Relaxed structures: HfTaTi2Si4

In HfTaTi2Si4, every Ta atom was replaced by V or Nb. Each began in the structure of HfTaTi2Si4, and the atoms and the lattice relaxed within its symmetry.

HfTaTi2Si4 (Pmm2), unstable to distortion according to a learned potential, relaxed in r2SCAN:
{"group": "Pmm2", "cell": {"a": 3.645, "b": 7.428, "c": 4.657}, "sites": [["Hf", "1a", 0, 0, 0.0024], ["Si", "2g", 0, 0.2556, 0.5154], ["Si", "2h", 0.5, 0.2642, 0.1002], ["Ta", "1c", 0.5, 0, 0.5067], ["Ti", "1b", 0, 0.5, 0.0761], ["Ti", "1d", 0.5, 0.5, 0.5895]]}

HfVTi2Si4 (Pmm2), unstable to distortion according to a learned potential, relaxed in r2SCAN:
{"group": "Pmm2", "cell": {"a": 3.569, "b": 7.408, "c": 4.589}, "sites": [["Hf", "1a", 0, 0, 0.98], ["Si", "2g", 0, 0.2438, 0.5041], ["Si", "2h", 0.5, 0.2623, 0.1182], ["Ti", "1b", 0, 0.5, 0.0916], ["Ti", "1d", 0.5, 0.5, 0.6041], ["V", "1c", 0.5, 0, 0.4855]]}

HfVTi2Si4 (Pmm2), unstable to distortion according to a learned potential, relaxed in PBE:
{"group": "Pmm2", "cell": {"a": 3.59, "b": 7.431, "c": 4.6}, "sites": [["Hf", "1a", 0, 0, 0.9796], ["Si", "2g", 0, 0.245, 0.5087], ["Si", "2h", 0.5, 0.2619, 0.1138], ["Ti", "1b", 0, 0.5, 0.0917], ["Ti", "1d", 0.5, 0.5, 0.6046], ["V", "1c", 0.5, 0, 0.485]]}
